Relaxed structures: La6WO12

In La6WO12, every La atom was replaced by Ce or Tl. Each began in the structure of La6WO12, and the atoms and the lattice relaxed within its symmetry.

La6WO12 (R-3), relaxed in r2SCAN+rVV10:
{"group": "R-3", "cell": {"a": 10.273, "c": 9.9}, "sites": [["La", "18f", 0.048, 0.2563, 0.6489], ["O", "18f", 0.0376, 0.2275, 0.4044], ["O", "18f", 0.0408, 0.1756, 0.8935], ["W", "3a", 0, 0, 0]]}

Tl6WO12 (R-3), relaxed in r2SCAN+rVV10:
{"group": "R-3", "cell": {"a": 9.732, "c": 9.361}, "sites": [["O", "18f", 0.0205, 0.2225, 0.3971], ["O", "18f", 0.0268, 0.1762, 0.8859], ["Tl", "18f", 0.0418, 0.2558, 0.6513], ["W", "3a", 0, 0, 0]]}

Tl6WO12 (R-3), held on the lattice of La6WO12, relaxed in HSE06:
{"group": "R-3", "cell": {"a": 10.28, "c": 9.915}, "sites": [["O", "18f", 0.004, 0.7596, 0.5954], ["O", "18f", 0.0405, 0.1714, 0.8899], ["Tl", "18f", 0.0418, 0.4492, 0.326], ["W", "3a", 0, 0, 0]]}

Tl6WO12 (R-3), held on the lattice of La6WO12, relaxed in PBEsol:
{"group": "R-3", "cell": {"a": 10.218, "c": 9.863}, "sites": [["O", "18f", 0.0062, 0.2345, 0.404], ["O", "18f", 0.0365, 0.1726, 0.8892], ["Tl", "18f", 0.054, 0.4497, 0.3221], ["W", "3a", 0, 0, 0]]}

Tl6WO12 (R-3), held on the lattice of La6WO12, relaxed in r2SCAN:
{"group": "R-3", "cell": {"a": 10.306, "c": 9.936}, "sites": [["O", "18f", 0.0007, 0.238, 0.4051], ["O", "18f", 0.0396, 0.172, 0.8899], ["Tl", "18f", 0.0475, 0.4497, 0.3245], ["W", "3a", 0, 0, 0]]}
